Triclinic Na4Li4HfTiO8 from first principles

Na4Li4HfTiO8 was modelled from Na2Li2HfO4 (C2/m) by replacing 50% of the Hf by Sn in an ordered pattern, then replacing Sn by Ti.

Method
Structure relaxed by r2SCAN in the program VASP. Also run on that structure: the hybrid HSE06 (VASP). Relaxed separately: PBEsol (VASP).

Computing times, on virtual CPUs of a shared Intel Xeon server
Method | k-points | One run
r2SCAN (VASP) | 4×4×4 | 4.1 min on 4 CPUs
PBEsol (VASP) | 4×4×4 | 3.3 min on 2 CPUs
LAK (VASP) | 4×4×4 | 10 min on 4 CPUs
M08-SO (VASP) | 2×2×2 | 11 min on 8 CPUs
HSE06 (VASP) | 2×2×2 | 4.6 min on 8 CPUs
HSE06+BSE (VASP) | 4×4×4 | 40 min on 16 CPUs
One run is the wall time to compute the 18-atom cell from scratch, at fixed geometry with those k-points, plus any analysis of its bands, orbitals and charges, which differs between methods. The time of a method with +BSE in its name includes its semilocal bands and screening, but not the run whose gap it borrows.

Structure
The crystal is triclinic (P-1). Its primitive cell in fractional coordinates:
a, b, c = 5.637, 6.256, 6.26 Å; α, β, γ = 104.53°, 73.93°, 88.03°
Li 0.0709 0.6175 0.1341
Li 0.0711 0.6197 0.6392
Li 0.9291 0.3825 0.8659
Li 0.9289 0.3803 0.3608
O 0.123 0.2904 0.0417
O 0.13 0.3058 0.5451
O 0.877 0.7096 0.9583
O 0.87 0.6942 0.4549
O 0.7649 0.1127 0.8433
O 0.7654 0.1106 0.3295
O 0.2351 0.8873 0.1567
O 0.2346 0.8894 0.6705
Na 0.5657 0.7837 0.3015
Na 0.5616 0.7857 0.8071
Na 0.4343 0.2163 0.6985
Na 0.4384 0.2143 0.1929
Ti 0 0 0
Hf 0 0 0.5

Stability
At 0 K, the machine-learned potential MACE-MPA-0 finds it unstable, with imaginary vibration at the zone centre (down to 33i cm⁻¹).

Properties
Property | Method and value
Band gap (eV) | r2SCAN gives 3.26, HSE06 gives 4.49, PBEsol gives 2.85
Formation energy (eV/atom) | r2SCAN gives −2.535, PBEsol gives −2.345
Volume per atom (Å³) | r2SCAN gives 11.34, PBEsol gives 11.39

In r2SCAN the gap is nearly direct; the valence edge is mainly O p; the conduction edge is mainly Ti d. M08-SO typically makes a semiconductor's gap 1.7 eV too wide. The hybrid M08-SO in the program VASP disagrees on the band gap, giving 6.79 eV. Excitons were added by the Bethe-Salpeter equation (HSE06+BSE, in VASP), on PBEsol bands moved rigidly to the gap of HSE06. In tests, such excitons' binding energies lay up to 35% above those of published calculations. The ions are held still. In a polar crystal their screening weakens the real binding, at times severalfold if it is well under 1 eV. The equation's k-mesh and limited bands can put its refractive index 5% off, or 10% near the absorption edge. HSE06's gap is often 1 to 3 eV too narrow in a wide-gap crystal, and about 1 eV in a thin film, which puts the excitons too low by as much, and an index up to 15% too high. In HSE06+BSE, the lowest direct exciton's binding energy is 1.41 eV, the lowest bright exciton's energy is 3.48 eV and the mean refractive index at 589 nm is 1.97. The binding energy counts from the smallest direct gap, and that exciton is dark or weak.